Computed properties of Y4SeO3F4 (I4mm)

This crystal was derived from PrSF (P4/nmm) by replacing S by O, then replacing Pr by Y, then replacing 25% of the O by Se in an ordered pattern.

r2SCAN: meta-GGA DFT (our DFT code), gave the structure
HSE06: hybrid DFT (VASP), at the r2SCAN geometry
PBEsol: plane-wave DFT (our DFT code), relaxed for itself

Computing times, on virtual CPUs of a shared Intel Xeon server
Method | k-points | One run
r2SCAN (our DFT code) | 6×6×6 | 3.5 min on 1 CPU
PBEsol (our DFT code) | 6×6×6 | 1.8 min on 1 CPU
r2SCAN (our DFT code, second run) | 6×6×6 | 1.8 min on 1 CPU
CAM-B3LYP (VASP) | 3×3×3 | not given
HSE06 (VASP) | 3×3×3 | not given
HSE06+BSE (VASP) | 6×6×6 | not given
One run is the wall time to compute the 12-atom cell from scratch, at fixed geometry with those k-points, plus any analysis of its bands, orbitals and charges, which differs between methods. The time of a method with +BSE in its name includes its semilocal bands and screening, but not the run whose gap it borrows.

A machine-learned potential finds that this structure, once disturbed, distorts and gains at least 142 meV per atom.

The crystal is tetragonal (I4mm). Its primitive cell in extended XYZ format, in Å:
12
Lattice="-3.5738 3.5738 0 -3.5738 -3.5738 0 3.5738 0 6.3316" pbc="T T T"
F 3.553 0 6.325
F 0.021 0 6.325
F 1.787 -1.766 6.325
F 1.787 1.766 6.325
Se 1.787 0 3.927
O -1.787 0 4.136
O -3.574 -1.787 2.277
O -3.574 1.787 2.277
Y -5.361 0 1.323
Y -1.787 0 1.934
Y 0 1.787 4.739
Y 0 -1.787 4.739

At 0 K, r2SCAN finds it unstable, with imaginary vibration at the zone centre (down to 141i cm⁻¹).

Property | r2SCAN | HSE06 | PBEsol
Band gap (eV) | 2.27 | 3.00 | 1.70
Formation energy (eV/atom) | −3.651 | n/a | −3.379
Volume per atom (Å³) | 13.48 | n/a | 13.22
Harmonic-mean electron mass (m_e) | 0.478 | n/a | 0.453
Mean electronic permittivity | 4.33 | n/a | 4.78

In r2SCAN the gap is direct in this ordered cell; the valence edge is mainly O p and Se p; the conduction edge is mainly Y d. CAM-B3LYP typically makes a semiconductor's gap 2.5 eV too wide. The hybrid CAM-B3LYP in the program VASP disagrees on the band gap, giving 6.10 eV. Excitons were added by the Bethe-Salpeter equation (HSE06+BSE, in VASP), on r2SCAN bands moved rigidly to the gap of HSE06. The equation's k-mesh and limited bands can put its refractive index 5% off, or 10% near the absorption edge. HSE06's gap is often 1 to 3 eV too narrow in a wide-gap crystal, and about 1 eV in a thin film, which puts the excitons too low by as much, and an index up to 15% too high. In HSE06+BSE, the mean refractive index at 589 nm is 2.18.